Relaxed structures: Sn3Si2

A uniaxial stress strained Sn3Si2 along [010]. Positive strain is tensile. Indices refer to the conventional cell of the ordered crystal (Imm2). On the tetragonal axes of the simpler crystal in which Si and Sn aren't told apart, [010] is of the type <100>. The atoms and the rest of the lattice relaxed, so that the only stress is the imposed one.

Sn3Si2 (Imm2), relaxed in HSE12s:
{"group": "Imm2", "cell": {"a": 4.291, "b": 4.317, "c": 30.697}, "sites": [["Si", "2a", 0, 0, 0.4516], ["Si", "2a", 0, 0, 0.8547], ["Si", "2b", 0, 0.5, 0.2017], ["Si", "2b", 0, 0.5, 0.9919], ["Sn", "2a", 0, 0, 0.04], ["Sn", "2a", 0, 0, 0.2496], ["Sn", "2a", 0, 0, 0.6534], ["Sn", "2b", 0, 0.5, 0.4032], ["Sn", "2b", 0, 0.5, 0.5969], ["Sn", "2b", 0, 0.5, 0.8069]]}

Sn3Si2 (Imm2), -1% uniaxial strain along [010], relaxed in r2SCAN:
{"group": "Imm2", "cell": {"a": 4.284, "b": 4.304, "c": 30.889}, "sites": [["Si", "2a", 0, 0, 0.0481], ["Si", "2a", 0, 0, 0.6451], ["Si", "2b", 0, 0.5, 0.0084], ["Si", "2b", 0, 0.5, 0.7984], ["Sn", "2a", 0, 0, 0.2503], ["Sn", "2a", 0, 0, 0.46], ["Sn", "2a", 0, 0, 0.8464], ["Sn", "2b", 0, 0.5, 0.1931], ["Sn", "2b", 0, 0.5, 0.4034], ["Sn", "2b", 0, 0.5, 0.5968]]}

Sn3Si2 (Imm2), -1% uniaxial strain along [010], relaxed in PBEsol:
{"group": "Imm2", "cell": {"a": 4.271, "b": 4.294, "c": 30.734}, "sites": [["Si", "2a", 0, 0, 0.0089], ["Si", "2a", 0, 0, 0.7984], ["Si", "2b", 0, 0.5, 0.0477], ["Si", "2b", 0, 0.5, 0.6447], ["Sn", "2a", 0, 0, 0.1928], ["Sn", "2a", 0, 0, 0.4037], ["Sn", "2a", 0, 0, 0.5965], ["Sn", "2b", 0, 0.5, 0.2502], ["Sn", "2b", 0, 0.5, 0.4605], ["Sn", "2b", 0, 0.5, 0.8465]]}

Sn3Si2 (Imm2), -1% uniaxial strain along [010], relaxed in HSE12s:
{"group": "Imm2", "cell": {"a": 4.273, "b": 4.293, "c": 30.82}, "sites": [["Si", "2a", 0, 0, 0.0082], ["Si", "2a", 0, 0, 0.7984], ["Si", "2b", 0, 0.5, 0.0482], ["Si", "2b", 0, 0.5, 0.6452], ["Sn", "2a", 0, 0, 0.1933], ["Sn", "2a", 0, 0, 0.4033], ["Sn", "2a", 0, 0, 0.597], ["Sn", "2b", 0, 0.5, 0.2503], ["Sn", "2b", 0, 0.5, 0.4598], ["Sn", "2b", 0, 0.5, 0.8464]]}

Sn3Si2 (Imm2), -1% uniaxial strain along [010], relaxed in HSE06:
{"group": "Imm2", "cell": {"a": 4.277, "b": 4.296, "c": 30.847}, "sites": [["Si", "2a", 0, 0, 0.0082], ["Si", "2a", 0, 0, 0.7984], ["Si", "2b", 0, 0.5, 0.0482], ["Si", "2b", 0, 0.5, 0.6452], ["Sn", "2a", 0, 0, 0.1932], ["Sn", "2a", 0, 0, 0.4033], ["Sn", "2a", 0, 0, 0.5969], ["Sn", "2b", 0, 0.5, 0.2503], ["Sn", "2b", 0, 0.5, 0.4598], ["Sn", "2b", 0, 0.5, 0.8464]]}

Sn3Si2 (Imm2), -0.5% uniaxial strain along [010], relaxed in r2SCAN:
{"group": "Imm2", "cell": {"a": 4.303, "b": 4.306, "c": 30.829}, "sites": [["Si", "2a", 0, 0, 0.4518], ["Si", "2a", 0, 0, 0.8549], ["Si", "2b", 0, 0.5, 0.2017], ["Si", "2b", 0, 0.5, 0.9917], ["Sn", "2a", 0, 0, 0.0399], ["Sn", "2a", 0, 0, 0.2496], ["Sn", "2a", 0, 0, 0.6535], ["Sn", "2b", 0, 0.5, 0.4033], ["Sn", "2b", 0, 0.5, 0.5967], ["Sn", "2b", 0, 0.5, 0.807]]}

Sn3Si2 (Imm2), -0.5% uniaxial strain along [010], relaxed in PBEsol:
{"group": "Imm2", "cell": {"a": 4.29, "b": 4.292, "c": 30.677}, "sites": [["Si", "2a", 0, 0, 0.4521], ["Si", "2a", 0, 0, 0.8552], ["Si", "2b", 0, 0.5, 0.2017], ["Si", "2b", 0, 0.5, 0.9912], ["Sn", "2a", 0, 0, 0.0394], ["Sn", "2a", 0, 0, 0.2497], ["Sn", "2a", 0, 0, 0.6534], ["Sn", "2b", 0, 0.5, 0.4036], ["Sn", "2b", 0, 0.5, 0.5964], ["Sn", "2b", 0, 0.5, 0.8073]]}

Sn3Si2 (Imm2), -0.5% uniaxial strain along [010], relaxed in HSE12s:
{"group": "Imm2", "cell": {"a": 4.292, "b": 4.295, "c": 30.76}, "sites": [["Si", "2a", 0, 0, 0.4517], ["Si", "2a", 0, 0, 0.8547], ["Si", "2b", 0, 0.5, 0.2016], ["Si", "2b", 0, 0.5, 0.9919], ["Sn", "2a", 0, 0, 0.0401], ["Sn", "2a", 0, 0, 0.2496], ["Sn", "2a", 0, 0, 0.6535], ["Sn", "2b", 0, 0.5, 0.4031], ["Sn", "2b", 0, 0.5, 0.5968], ["Sn", "2b", 0, 0.5, 0.8068]]}

Sn3Si2 (Imm2), -0.5% uniaxial strain along [010], relaxed in HSE06:
{"group": "Imm2", "cell": {"a": 4.295, "b": 4.298, "c": 30.786}, "sites": [["Si", "2a", 0, 0, 0.2017], ["Si", "2a", 0, 0, 0.9919], ["Si", "2b", 0, 0.5, 0.4517], ["Si", "2b", 0, 0.5, 0.8548], ["Sn", "2a", 0, 0, 0.4031], ["Sn", "2a", 0, 0, 0.5968], ["Sn", "2a", 0, 0, 0.8068], ["Sn", "2b", 0, 0.5, 0.0401], ["Sn", "2b", 0, 0.5, 0.2496], ["Sn", "2b", 0, 0.5, 0.6535]]}

Sn3Si2 (Imm2), +0.5% uniaxial strain along [010], relaxed in r2SCAN:
{"group": "Imm2", "cell": {"a": 4.3, "b": 4.349, "c": 30.705}, "sites": [["Si", "2a", 0, 0, 0.2018], ["Si", "2a", 0, 0, 0.9918], ["Si", "2b", 0, 0.5, 0.4517], ["Si", "2b", 0, 0.5, 0.8548], ["Sn", "2a", 0, 0, 0.4034], ["Sn", "2a", 0, 0, 0.5969], ["Sn", "2a", 0, 0, 0.8072], ["Sn", "2b", 0, 0.5, 0.0397], ["Sn", "2b", 0, 0.5, 0.2495], ["Sn", "2b", 0, 0.5, 0.6533]]}

Sn3Si2 (Imm2), +0.5% uniaxial strain along [010], relaxed in PBEsol:
{"group": "Imm2", "cell": {"a": 4.285, "b": 4.335, "c": 30.555}, "sites": [["Si", "2a", 0, 0, 0.2018], ["Si", "2a", 0, 0, 0.9914], ["Si", "2b", 0, 0.5, 0.452], ["Si", "2b", 0, 0.5, 0.855], ["Sn", "2a", 0, 0, 0.4038], ["Sn", "2a", 0, 0, 0.5966], ["Sn", "2a", 0, 0, 0.8075], ["Sn", "2b", 0, 0.5, 0.0392], ["Sn", "2b", 0, 0.5, 0.2495], ["Sn", "2b", 0, 0.5, 0.6532]]}

Sn3Si2 (Imm2), +0.5% uniaxial strain along [010], relaxed in HSE12s:
{"group": "Imm2", "cell": {"a": 4.29, "b": 4.338, "c": 30.638}, "sites": [["Si", "2a", 0, 0, 0.2018], ["Si", "2a", 0, 0, 0.992], ["Si", "2b", 0, 0.5, 0.4516], ["Si", "2b", 0, 0.5, 0.8546], ["Sn", "2a", 0, 0, 0.4033], ["Sn", "2a", 0, 0, 0.597], ["Sn", "2a", 0, 0, 0.807], ["Sn", "2b", 0, 0.5, 0.04], ["Sn", "2b", 0, 0.5, 0.2495], ["Sn", "2b", 0, 0.5, 0.6533]]}

Sn3Si2 (Imm2), +0.5% uniaxial strain along [010], relaxed in HSE06:
{"group": "Imm2", "cell": {"a": 4.293, "b": 4.342, "c": 30.663}, "sites": [["Si", "2a", 0, 0, 0.2018], ["Si", "2a", 0, 0, 0.992], ["Si", "2b", 0, 0.5, 0.4516], ["Si", "2b", 0, 0.5, 0.8546], ["Sn", "2a", 0, 0, 0.4033], ["Sn", "2a", 0, 0, 0.5969], ["Sn", "2a", 0, 0, 0.807], ["Sn", "2b", 0, 0.5, 0.0399], ["Sn", "2b", 0, 0.5, 0.2495], ["Sn", "2b", 0, 0.5, 0.6533]]}

Sn3Si2 (Imm2), +1% uniaxial strain along [010], relaxed in r2SCAN:
{"group": "Imm2", "cell": {"a": 4.299, "b": 4.37, "c": 30.643}, "sites": [["Si", "2a", 0, 0, 0.2019], ["Si", "2a", 0, 0, 0.9918], ["Si", "2b", 0, 0.5, 0.4516], ["Si", "2b", 0, 0.5, 0.8547], ["Sn", "2a", 0, 0, 0.4035], ["Sn", "2a", 0, 0, 0.5969], ["Sn", "2a", 0, 0, 0.8073], ["Sn", "2b", 0, 0.5, 0.0396], ["Sn", "2b", 0, 0.5, 0.2494], ["Sn", "2b", 0, 0.5, 0.6532]]}

Sn3Si2 (Imm2), +1% uniaxial strain along [010], relaxed in PBEsol:
{"group": "Imm2", "cell": {"a": 4.282, "b": 4.357, "c": 30.493}, "sites": [["Si", "2a", 0, 0, 0.2019], ["Si", "2a", 0, 0, 0.9914], ["Si", "2b", 0, 0.5, 0.4519], ["Si", "2b", 0, 0.5, 0.855], ["Sn", "2a", 0, 0, 0.4039], ["Sn", "2a", 0, 0, 0.5967], ["Sn", "2a", 0, 0, 0.8076], ["Sn", "2b", 0, 0.5, 0.0391], ["Sn", "2b", 0, 0.5, 0.2494], ["Sn", "2b", 0, 0.5, 0.6531]]}

Sn3Si2 (Imm2), +1% uniaxial strain along [010], relaxed in HSE12s:
{"group": "Imm2", "cell": {"a": 4.29, "b": 4.36, "c": 30.575}, "sites": [["Si", "2a", 0, 0, 0.2018], ["Si", "2a", 0, 0, 0.992], ["Si", "2b", 0, 0.5, 0.4515], ["Si", "2b", 0, 0.5, 0.8546], ["Sn", "2a", 0, 0, 0.4034], ["Sn", "2a", 0, 0, 0.597], ["Sn", "2a", 0, 0, 0.8071], ["Sn", "2b", 0, 0.5, 0.0399], ["Sn", "2b", 0, 0.5, 0.2494], ["Sn", "2b", 0, 0.5, 0.6533]]}

Sn3Si2 (Imm2), +1% uniaxial strain along [010], relaxed in HSE06:
{"group": "Imm2", "cell": {"a": 4.293, "b": 4.363, "c": 30.6}, "sites": [["Si", "2a", 0, 0, 0.2019], ["Si", "2a", 0, 0, 0.992], ["Si", "2b", 0, 0.5, 0.4515], ["Si", "2b", 0, 0.5, 0.8546], ["Sn", "2a", 0, 0, 0.4034], ["Sn", "2a", 0, 0, 0.597], ["Sn", "2a", 0, 0, 0.8071], ["Sn", "2b", 0, 0.5, 0.0398], ["Sn", "2b", 0, 0.5, 0.2494], ["Sn", "2b", 0, 0.5, 0.6533]]}

Sn3Si2 (Imm2), +1% uniaxial strain along [010], other dimensions held, relaxed in r2SCAN:
{"group": "Imm2", "cell": {"a": 4.303, "b": 4.37, "c": 30.765}, "sites": [["Si", "2a", 0, 0, 0.2019], ["Si", "2a", 0, 0, 0.9918], ["Si", "2b", 0, 0.5, 0.4516], ["Si", "2b", 0, 0.5, 0.8547], ["Sn", "2a", 0, 0, 0.4035], ["Sn", "2a", 0, 0, 0.5969], ["Sn", "2a", 0, 0, 0.8072], ["Sn", "2b", 0, 0.5, 0.0397], ["Sn", "2b", 0, 0.5, 0.2494], ["Sn", "2b", 0, 0.5, 0.6532]]}

Sn3Si2 (Imm2), +1% uniaxial strain along [010], other dimensions held, relaxed in PBEsol:
{"group": "Imm2", "cell": {"a": 4.287, "b": 4.357, "c": 30.617}, "sites": [["Si", "2a", 0, 0, 0.2019], ["Si", "2a", 0, 0, 0.9915], ["Si", "2b", 0, 0.5, 0.4519], ["Si", "2b", 0, 0.5, 0.8549], ["Sn", "2a", 0, 0, 0.4039], ["Sn", "2a", 0, 0, 0.5967], ["Sn", "2a", 0, 0, 0.8076], ["Sn", "2b", 0, 0.5, 0.0392], ["Sn", "2b", 0, 0.5, 0.2494], ["Sn", "2b", 0, 0.5, 0.6531]]}

Sn3Si2 (Imm2), +1% uniaxial strain along [010], other dimensions held, relaxed in HSE12s:
{"group": "Imm2", "cell": {"a": 4.292, "b": 4.36, "c": 30.687}, "sites": [["Si", "2a", 0, 0, 0.2018], ["Si", "2a", 0, 0, 0.9921], ["Si", "2b", 0, 0.5, 0.4515], ["Si", "2b", 0, 0.5, 0.8546], ["Sn", "2a", 0, 0, 0.4033], ["Sn", "2a", 0, 0, 0.597], ["Sn", "2a", 0, 0, 0.807], ["Sn", "2b", 0, 0.5, 0.0399], ["Sn", "2b", 0, 0.5, 0.2494], ["Sn", "2b", 0, 0.5, 0.6533]]}

Sn3Si2 (Imm2), +1% uniaxial strain along [010], other dimensions held, relaxed in HSE06:
{"group": "Imm2", "cell": {"a": 4.295, "b": 4.363, "c": 30.715}, "sites": [["Si", "2a", 0, 0, 0.4515], ["Si", "2a", 0, 0, 0.8546], ["Si", "2b", 0, 0.5, 0.2018], ["Si", "2b", 0, 0.5, 0.992], ["Sn", "2a", 0, 0, 0.0399], ["Sn", "2a", 0, 0, 0.2494], ["Sn", "2a", 0, 0, 0.6533], ["Sn", "2b", 0, 0.5, 0.4034], ["Sn", "2b", 0, 0.5, 0.597], ["Sn", "2b", 0, 0.5, 0.8071]]}
